Relaxed structures: Ag2Tl2S3Se

In Ag2Tl2S3Se, every Tl atom was replaced by Sc or Bi. Each began in the structure of Ag2Tl2S3Se, and the atoms and the lattice relaxed within its symmetry.

Ag2Tl2S3Se (C2), relaxed in PBEsol:
{"group": "C2", "cell": {"a": 13.181, "b": 5.872, "c": 5.938, "beta": 116.48}, "sites": [["Ag", "4c", 0.1331, 0.5156, 0.8664], ["S", "2b", 0, 0.7427, 0.5], ["S", "4c", 0.2492, 0.7507, 0.2431], ["Se", "2a", 0, 0.2779, 0], ["Tl", "4c", 0.125, 0.0005, 0.3771]]}

Ag2Sc2S3Se (C2), relaxed in PBEsol:
{"group": "C2", "cell": {"a": 13.041, "b": 5.76, "c": 5.67, "beta": 115.71}, "sites": [["Ag", "4c", 0.1309, 0.5166, 0.8653], ["S", "2b", 0, 0.7682, 0.5], ["S", "4c", 0.2495, 0.7532, 0.2622], ["Sc", "4c", 0.1282, 0.9978, 0.3852], ["Se", "2a", 0, 0.251, 0]]}

Ag2Bi2S3Se (C2), relaxed in PBEsol:
{"group": "C2", "cell": {"a": 13.294, "b": 4.068, "c": 6.738, "beta": 100.86}, "sites": [["Ag", "4c", 0.1116, 0.5372, 0.389], ["Bi", "4c", 0.1315, 0.1449, 0.8584], ["S", "2b", 0, 0.0471, 0.5], ["S", "4c", 0.2497, 0.6799, 0.7378], ["Se", "2a", 0, 0.6745, 0]]}

Ag2Bi2S3Se (C2), held on the lattice of Ag2Tl2S3Se, relaxed in r2SCAN:
{"group": "C2", "cell": {"a": 13.253, "b": 5.947, "c": 6.031, "beta": 116.73}, "sites": [["Ag", "4c", 0.1484, 0.5424, 0.8808], ["Bi", "4c", 0.1143, 0.9828, 0.3232], ["S", "2b", 0, 0.7386, 0.5], ["S", "4c", 0.2167, 0.2124, 0.7167], ["Se", "2a", 0, 0.3405, 0]]}

Ag2Bi2S3Se (C2), held on the lattice of Ag2Tl2S3Se, relaxed in PBEsol:
{"group": "C2", "cell": {"a": 13.181, "b": 5.872, "c": 5.938, "beta": 116.48}, "sites": [["Ag", "4c", 0.1485, 0.5406, 0.8784], ["Bi", "4c", 0.1139, 0.9818, 0.3185], ["S", "2b", 0, 0.7339, 0.5], ["S", "4c", 0.2187, 0.2133, 0.7224], ["Se", "2a", 0, 0.3491, 0]]}
